Relaxed structures: Cs4HCl2Br

One point defect at a time was put into Cs4HCl2Br: Cl vacancy (site 2 of 2); Cs vacancy (next to 2 Br, 3 Cl and 1 H); Cs vacancy (next to 1 Br, 3 Cl and 2 H). The perfect cell has 32 atoms. Its lattice was held, and the atoms relaxed.

Cs4HCl2Br (P2/m), relaxed in PBEsol:
{"group": "P2/m", "cell": {"a": 8.423, "b": 4.867, "c": 8.443, "beta": 109.39}, "sites": [["Br", "1f", 0, 0.5, 0.5], ["Cl", "1e", 0.5, 0.5, 0], ["Cl", "1g", 0.5, 0, 0.5], ["Cs", "2m", 0.2513, 0, 0.7646], ["Cs", "2n", 0.2445, 0.5, 0.237], ["H", "1a", 0, 0, 0]]}

A neutral Cl vacancy (site 2 of 2) in Cs4HCl2Br (P2/m), 32-atom cell, spin-polarized, relaxed in r2SCAN:
{"group": "C2/m", "cell": {"a": 17.133, "b": 19.795, "c": 9.908, "beta": 125.22}, "sites": [["Br", "8j", 0.25, 0.3749, 0.5009], ["Cl", "2d", 0, 0.5, 0.5], ["Cl", "4h", 0, 0.2509, 0.5], ["Cl", "8j", 0.2492, 0.3746, 0.9982], ["Cs", "4i", 0.2344, 0.5, 0.2258], ["Cs", "4i", 0.241, 0, 0.2324], ["Cs", "8j", 0.0036, 0.3753, 0.7614], ["Cs", "8j", 0.0043, 0.1293, 0.7708], ["Cs", "8j", 0.2457, 0.2508, 0.2377], ["H", "2a", 0, 0, 0], ["H", "2b", 0, 0.5, 0], ["H", "4g", 0, 0.2514, 0]]}

A neutral Cl vacancy (site 2 of 2) in Cs4HCl2Br (P2/m), 32-atom cell, spin-polarized, relaxed in PBEsol:
{"group": "C2/m", "cell": {"a": 16.847, "b": 19.468, "c": 9.748, "beta": 125.21}, "sites": [["Br", "8j", 0.2496, 0.1249, 0.4991], ["Cl", "2d", 0, 0.5, 0.5], ["Cl", "4h", 0, 0.2506, 0.5], ["Cl", "8j", 0.2492, 0.3746, 0.9984], ["Cs", "4i", 0.2332, 0.5, 0.2246], ["Cs", "4i", 0.2401, 0, 0.2319], ["Cs", "8j", 0.0033, 0.3753, 0.7608], ["Cs", "8j", 0.0043, 0.1296, 0.7717], ["Cs", "8j", 0.2455, 0.2508, 0.2378], ["H", "2a", 0, 0, 0], ["H", "2b", 0, 0.5, 0], ["H", "4g", 0, 0.2512, 0]]}

A neutral Cs vacancy (next to 2 Br, 3 Cl and 1 H) in Cs4HCl2Br (P2/m), 32-atom cell, spin-polarized, relaxed in r2SCAN:
31
Lattice="5.7149 0 8.0932 -8.5665 9.8974 0.0006 -8.5665 -9.8974 0.0006" pbc="T T T"
H -8.55 -4.825 0
H -8.55 4.825 0
Cl -4.201 -2.593 0.109
Cl -4.201 2.593 0.109
H -8.844 0 0.193
Cs -7.059 -2.452 1.928
Cs -11.388 0 1.904
Cs -2.882 0 1.91
Cs -7.059 2.452 1.928
Cs -7.133 -7.485 2.008
Cs -11.407 -4.867 1.955
Cs -11.407 4.867 1.955
Cs -7.133 7.485 2.008
Cl -14.08 0 3.865
Cl -5.716 -4.955 4.038
Br -1.473 -2.522 3.978
Br -1.473 2.522 3.978
Cl -5.716 4.955 4.038
Br -9.953 -2.455 4.094
Cl -5.74 0 4.068
Br -9.953 2.455 4.094
Cs -4.408 -7.519 6.091
Cs -4.275 -2.47 6.086
Cs -4.275 2.47 6.086
Cs -4.408 7.519 6.091
Cs 0.017 -4.848 6.16
Cs -8.569 0 6.206
Cs 0.017 4.848 6.16
Cl -7.142 -2.479 8.064
H -11.408 0 8.06
Cl -7.142 2.479 8.064

A neutral Cs vacancy (next to 2 Br, 3 Cl and 1 H) in Cs4HCl2Br (P2/m), 32-atom cell, spin-polarized, relaxed in PBEsol:
31
Lattice="5.6202 0 7.9646 -8.4234 9.7339 -0.0002 -8.4234 -9.7339 -0.0002" pbc="T T T"
Cl -4.131 -2.55 0.102
Cl -4.131 2.55 0.102
H -8.691 0 0.193
Cs -11.212 -4.789 1.921
Cs -6.949 -2.407 1.887
Cs -11.187 0 1.866
Cs -2.835 0 1.88
Cs -6.949 2.407 1.887
Cs -11.212 4.789 1.921
Cs -7.012 -7.362 1.985
Cs -7.012 7.362 1.985
Cl -13.836 0 3.806
Br -1.45 -2.479 3.916
Br -1.45 2.479 3.916
Cl -5.62 -4.872 3.975
Br -9.787 -2.416 4.027
Cl -5.644 0 4.001
Br -9.787 2.416 4.027
Cl -5.62 4.872 3.975
Cs -4.33 -7.389 5.991
Cs -4.198 -2.423 5.999
Cs -4.198 2.423 5.999
Cs -4.33 7.389 5.991
Cs 0.009 -4.768 6.062
Cs -8.427 0 6.102
Cs 0.009 4.768 6.062
Cl -7.029 -2.439 7.935
H -11.213 0 7.932
Cl -7.029 2.439 7.935
H -2.787 -4.73 7.962
H -2.787 4.73 7.962

A neutral Cs vacancy (next to 1 Br, 3 Cl and 2 H) in Cs4HCl2Br (P2/m), 32-atom cell, spin-polarized, relaxed in r2SCAN:
31
Lattice="5.7149 0 8.0932 -8.5665 9.8974 0.0006 -8.5665 -9.8974 0.0006" pbc="T T T"
Cl -12.862 -2.478 0.019
Cl -4.296 -2.471 0.018
H -8.53 0.07 0.007
H -8.53 4.879 0.007
Cs -11.352 -4.959 1.904
Cs -2.786 0.011 1.903
Cs -7.158 2.474 1.897
Cs -3.006 -4.985 1.995
Cs -7.086 -2.49 2.021
Cs -11.573 0.036 1.996
Cs -7.086 7.438 2.021
Br -1.432 -2.503 4.046
Br -9.999 -2.446 4.047
Cl -5.734 0.069 3.998
Br -1.417 2.474 4.039
Cl -5.734 4.88 3.998
Br -9.998 2.474 4.068
Cl -5.579 -4.687 4.262
Cl -5.579 9.636 4.262
Cs -4.42 -7.423 5.98
Cs -8.488 -4.956 6.092
Cs 0.079 0.008 6.092
Cs -4.264 2.474 6.102
Cs -0.038 -4.973 6.236
Cs -4.279 -2.211 6.191
Cs -8.604 0.024 6.237
Cs -4.279 7.159 6.191
H -2.963 -4.466 7.927
H -2.963 9.414 7.927
Cl -7.037 2.474 8.015
Cl 1.451 2.474 8.092

A neutral Cs vacancy (next to 1 Br, 3 Cl and 2 H) in Cs4HCl2Br (P2/m), 32-atom cell, spin-polarized, relaxed in PBEsol:
31
Lattice="5.6202 0 7.9646 -8.4234 9.7339 -0.0002 -8.4234 -9.7339 -0.0002" pbc="T T T"
Cl -12.65 -2.434 0.019
Cl -4.226 -2.433 0.019
Cs -11.139 -4.873 1.862
Cs -2.716 0.006 1.862
Cs -7.032 2.433 1.875
Cs -2.958 -4.905 1.964
Cs -6.971 -2.45 1.989
Cs -11.382 0.038 1.964
Cs -6.971 7.317 1.989
Cl -5.638 0.064 3.933
Cl -5.638 4.803 3.933
Br -1.409 -2.465 3.981
Br -9.832 -2.402 3.98
Br -9.833 2.433 4.004
Br -1.389 2.433 3.969
Cl -5.488 -4.613 4.194
Cl -5.488 9.48 4.194
Cs -4.353 -7.3 5.871
Cs -8.353 -4.874 5.992
Cs 0.071 0.007 5.993
Cs -4.196 2.433 5.99
Cs -4.203 -2.184 6.096
Cs -4.203 7.051 6.096
Cs -0.063 -4.889 6.153
Cs -8.486 0.022 6.153
H -2.899 -4.34 7.818
H -2.899 9.207 7.818
Cl -6.916 2.433 7.88
H -2.765 0.086 7.958
Cl 1.434 2.433 7.96
H -2.765 4.781 7.958
